Relaxed structures: IrO2

Shear strain was applied to IrO2 between [110] and [001]. The strain is the decrease of the right angle between them, in hundredths of a radian. Only the atoms relaxed in the strained cells.

IrO2 (P42/mnm), relaxed in LDA (our DFT code):
{"group": "P4_2/mnm", "cell": {"a": 4.434, "c": 3.136}, "sites": [["Ir", "2a", 0, 0, 0], ["O", "4f", 0.191, 0.809, 0.5]]}

IrO2 (P42/mnm), relaxed in r2SCAN+rVV10 (our DFT code):
{"group": "P4_2/mnm", "cell": {"a": 4.472, "c": 3.16}, "sites": [["Ir", "2a", 0, 0, 0], ["O", "4f", 0.1913, 0.8087, 0.5]]}

IrO2 (P42/mnm), relaxed in HSE06 (our DFT code):
{"group": "P4_2/mnm", "cell": {"a": 4.472, "c": 3.134}, "sites": [["Ir", "2a", 0, 0, 0], ["O", "4f", 0.192, 0.808, 0.5]]}

IrO2 (P42/mnm), relaxed in HISS (our DFT code):
{"group": "P4_2/mnm", "cell": {"a": 4.456, "c": 3.117}, "sites": [["Ir", "2a", 0, 0, 0], ["O", "4f", 0.1925, 0.8075, 0.5]]}

IrO2 (P42/mnm), +2.25% shear strain between [110] and [001], relaxed in r2SCAN (our DFT code):
{"group": "C2/m", "cell": {"a": 6.346, "b": 6.346, "c": 3.162, "beta": 91.29}, "sites": [["Ir", "2a", 0, 0, 0], ["Ir", "2d", 0, 0.5, 0.5], ["O", "4h", 0, 0.1915, 0.5], ["O", "4i", 0.1914, 0.5, 0.0056]]}

IrO2 (P42/mnm), +2.25% shear strain between [110] and [001], relaxed in PBEsol (VASP):
{"group": "C2/m", "cell": {"a": 6.343, "b": 6.342, "c": 3.165, "beta": 91.29}, "sites": [["Ir", "2a", 0, 0, 0], ["Ir", "2d", 0, 0.5, 0.5], ["O", "4h", 0, 0.1911, 0.5], ["O", "4i", 0.1911, 0.5, 0.0058]]}

IrO2 (P42/mnm), +2.25% shear strain between [110] and [001], relaxed in LDA (our DFT code):
{"group": "C2/m", "cell": {"a": 6.27, "b": 6.27, "c": 3.136, "beta": 91.29}, "sites": [["Ir", "2a", 0, 0, 0], ["Ir", "2d", 0, 0.5, 0.5], ["O", "4h", 0, 0.191, 0.5], ["O", "4i", 0.191, 0.5, 0.006]]}

IrO2 (P42/mnm), +2.25% shear strain between [110] and [001], relaxed in r2SCAN+rVV10 (our DFT code):
{"group": "C2/m", "cell": {"a": 6.325, "b": 6.325, "c": 3.16, "beta": 91.29}, "sites": [["Ir", "2a", 0, 0, 0], ["Ir", "2d", 0, 0.5, 0.5], ["O", "4h", 0, 0.1913, 0.5], ["O", "4i", 0.1913, 0.5, 0.0057]]}

IrO2 (P42/mnm), +2.25% shear strain between [110] and [001], relaxed in HSE06 (our DFT code):
{"group": "C2/m", "cell": {"a": 6.325, "b": 6.325, "c": 3.134, "beta": 91.29}, "sites": [["Ir", "2a", 0, 0, 0], ["Ir", "2d", 0, 0.5, 0.5], ["O", "4h", 0, 0.192, 0.5], ["O", "4i", 0.1919, 0.5, 0.0051]]}

IrO2 (P42/mnm), +2.25% shear strain between [110] and [001], relaxed in HISS (our DFT code):
{"group": "C2/m", "cell": {"a": 6.303, "b": 6.302, "c": 3.118, "beta": 91.29}, "sites": [["Ir", "2a", 0, 0, 0], ["Ir", "2d", 0, 0.5, 0.5], ["O", "4h", 0, 0.1926, 0.5], ["O", "4i", 0.1924, 0.5, 0.0042]]}

IrO2 (P42/mnm), +4.5% shear strain between [110] and [001], relaxed in r2SCAN (our DFT code):
{"group": "C2/m", "cell": {"a": 6.348, "b": 6.346, "c": 3.162, "beta": 92.58}, "sites": [["Ir", "2a", 0, 0, 0], ["Ir", "2d", 0, 0.5, 0.5], ["O", "4h", 0, 0.1916, 0.5], ["O", "4i", 0.1915, 0.5, 0.0112]]}

IrO2 (P42/mnm), +4.5% shear strain between [110] and [001], relaxed in PBEsol (VASP):
{"group": "C2/m", "cell": {"a": 6.344, "b": 6.342, "c": 3.165, "beta": 92.58}, "sites": [["Ir", "2a", 0, 0, 0], ["Ir", "2d", 0, 0.5, 0.5], ["O", "4h", 0, 0.1913, 0.5], ["O", "4i", 0.1912, 0.5, 0.0117]]}

IrO2 (P42/mnm), +4.5% shear strain between [110] and [001], relaxed in LDA (our DFT code):
{"group": "C2/m", "cell": {"a": 6.272, "b": 6.27, "c": 3.136, "beta": 92.58}, "sites": [["Ir", "2a", 0, 0, 0], ["Ir", "2d", 0, 0.5, 0.5], ["O", "4h", 0, 0.1911, 0.5], ["O", "4i", 0.191, 0.5, 0.0119]]}

IrO2 (P42/mnm), +4.5% shear strain between [110] and [001], relaxed in r2SCAN+rVV10 (our DFT code):
{"group": "C2/m", "cell": {"a": 6.326, "b": 6.325, "c": 3.16, "beta": 92.58}, "sites": [["Ir", "2a", 0, 0, 0], ["Ir", "2d", 0, 0.5, 0.5], ["O", "4h", 0, 0.1914, 0.5], ["O", "4i", 0.1913, 0.5, 0.0115]]}

IrO2 (P42/mnm), +4.5% shear strain between [110] and [001], relaxed in HSE06 (our DFT code):
{"group": "C2/m", "cell": {"a": 6.327, "b": 6.325, "c": 3.134, "beta": 92.58}, "sites": [["Ir", "2a", 0, 0, 0], ["Ir", "2d", 0, 0.5, 0.5], ["O", "4h", 0, 0.1922, 0.5], ["O", "4i", 0.1919, 0.5, 0.0101]]}

IrO2 (P42/mnm), +4.5% shear strain between [110] and [001], relaxed in HISS (our DFT code):
{"group": "C2/m", "cell": {"a": 6.304, "b": 6.302, "c": 3.118, "beta": 92.58}, "sites": [["Ir", "2a", 0, 0, 0], ["Ir", "2d", 0, 0.5, 0.5], ["O", "4h", 0, 0.194, 0.5], ["O", "4i", 0.1912, 0.5, 0.0071]]}

IrO2 (P42/mnm), +6.75% shear strain between [110] and [001], relaxed in r2SCAN (our DFT code):
{"group": "C2/m", "cell": {"a": 6.35, "b": 6.346, "c": 3.163, "beta": 93.87}, "sites": [["Ir", "2a", 0, 0, 0], ["Ir", "2d", 0, 0.5, 0.5], ["O", "4h", 0, 0.1917, 0.5], ["O", "4i", 0.1915, 0.5, 0.0168]]}

IrO2 (P42/mnm), +6.75% shear strain between [110] and [001], relaxed in PBEsol (VASP):
{"group": "C2/m", "cell": {"a": 6.346, "b": 6.342, "c": 3.166, "beta": 93.87}, "sites": [["Ir", "2a", 0, 0, 0], ["Ir", "2d", 0, 0.5, 0.5], ["O", "4h", 0, 0.1914, 0.5], ["O", "4i", 0.1913, 0.5, 0.0176]]}

IrO2 (P42/mnm), +6.75% shear strain between [110] and [001], relaxed in LDA (our DFT code):
{"group": "C2/m", "cell": {"a": 6.274, "b": 6.27, "c": 3.137, "beta": 93.87}, "sites": [["Ir", "2a", 0, 0, 0], ["Ir", "2d", 0, 0.5, 0.5], ["O", "4h", 0, 0.1913, 0.5], ["O", "4i", 0.1911, 0.5, 0.0178]]}

IrO2 (P42/mnm), +6.75% shear strain between [110] and [001], relaxed in r2SCAN+rVV10 (our DFT code):
{"group": "C2/m", "cell": {"a": 6.328, "b": 6.325, "c": 3.161, "beta": 93.87}, "sites": [["Ir", "2a", 0, 0, 0], ["Ir", "2d", 0, 0.5, 0.5], ["O", "4h", 0, 0.1916, 0.5], ["O", "4i", 0.1914, 0.5, 0.0172]]}

IrO2 (P42/mnm), +6.75% shear strain between [110] and [001], relaxed in HSE06 (our DFT code):
{"group": "C2/m", "cell": {"a": 6.329, "b": 6.325, "c": 3.135, "beta": 93.87}, "sites": [["Ir", "2a", 0, 0, 0], ["Ir", "2d", 0, 0.5, 0.5], ["O", "4h", 0, 0.1926, 0.5], ["O", "4i", 0.1919, 0.5, 0.0153]]}

IrO2 (P42/mnm), +6.75% shear strain between [110] and [001], relaxed in HISS (our DFT code):
{"group": "C2/m", "cell": {"a": 6.306, "b": 6.302, "c": 3.119, "beta": 93.87}, "sites": [["Ir", "2a", 0, 0, 0], ["Ir", "2d", 0, 0.5, 0.5], ["O", "4h", 0, 0.1961, 0.5], ["O", "4i", 0.1901, 0.5, 0.0104]]}
